Computed properties of Ni3Tl2Se2 (R-3m)

This crystal was built from Ni3In2Se2 (R-3m) by replacing In by Tl.

Method
The geometry is from r2SCAN (VASP, 450 eV cutoff) under symmetry constraints. Values from PBEsol (GPAW), the machine-learned potential PET-OMat-S and r2SCAN+rVV10 (VASP) follow a separate relaxation.

Computing times, on virtual CPUs of a shared Intel Xeon server
Method | k-points | One run
r2SCAN (VASP) | 9×9×9 | not given
PBEsol (GPAW) | 9×9×9 | 2.3 min on 8 CPUs
MS-PBEl (VASP) | 9×9×9 | not given
r2SCAN+rVV10 (VASP) | 9×9×9 | not given
PET-OMat-S | n/a | under 1 s on 1 CPU
PBEsol+DMFT (w2dynamics) | 8×8×8 | not given
One run is the wall time to compute the 7-atom cell from scratch, at fixed geometry with those k-points, plus any analysis of its bands, orbitals and charges, which differs between methods. DMFT's k-points and times are for primitive cells, which can have fewer atoms, and one run covers its bands and all the iterations of its loop.

The properties listed below are for a state with no moment on Ni. Optical values are for the mean permittivity over polarisations, from direct transitions, broadened by 0.1 eV or more, and lack excitons, local fields and phonons. They have a k-mesh of their own (14×14×14), which can leave them a few per cent off. Free electrons have Gaussian fillings of 0.2 eV here, and an assumed damping of 0.1 eV. In tests on known metals, the reflectance of orange or red light was typically 5 points off, but up to 30 in coloured ones such as copper and gold. In tests on known crystals, the index and extinction at 193 nm were typically 0.1 off, and at times 0.6.

Structure
data_Ni3Tl2Se2
_symmetry_space_group_name_H-M 'R-3m'
_symmetry_Int_Tables_number 166
_cell_length_a 5.524
_cell_length_b 5.524
_cell_length_c 14.636
_cell_angle_alpha 90
_cell_angle_beta 90
_cell_angle_gamma 120
loop_
_atom_site_label
_atom_site_fract_x
_atom_site_fract_y
_atom_site_fract_z
Ni1 0 0.5 0.5
Se1 0 0 0.2776
Tl1 0 0 0
Tl2 0 0 0.5

Properties
Property | Method and value
Formation energy (eV/atom) | r2SCAN gives −0.235, PBEsol gives −0.226, PET-OMat-S gives −0.201, r2SCAN+rVV10 gives −0.242
Volume per atom (Å³) | r2SCAN gives 18.42, PBEsol gives 17.50, PET-OMat-S gives 18.85, r2SCAN+rVV10 gives 18.03
Reflectance at 589 nm (%) | r2SCAN gives 42.7, PBEsol gives 46.3
Refractive index at 589 nm | r2SCAN gives 3.12, PBEsol gives 3.23
Extinction coefficient at 193 nm | r2SCAN gives 2.23, PBEsol gives 2.24
Bulk modulus (GPa) | PET-OMat-S gives 52

It has no band gap in r2SCAN, and the states at the Fermi level are mainly Ni d. Dynamical mean-field theory (PBEsol+DMFT in w2dynamics; U = 8.5 eV and J = 0.93 eV on Ni d; a static U of 3 eV on Se p) describes the paramagnet at 600 K. Such results depend on U and J, and some true Mott insulators stay metals. The paramagnet is a Fermi liquid. It has a mass enhancement of 1.5 and no large unscreened d moment.

Stability
At 0 K, PET-OMat-S finds no imaginary vibration in a supercell of 56 atoms.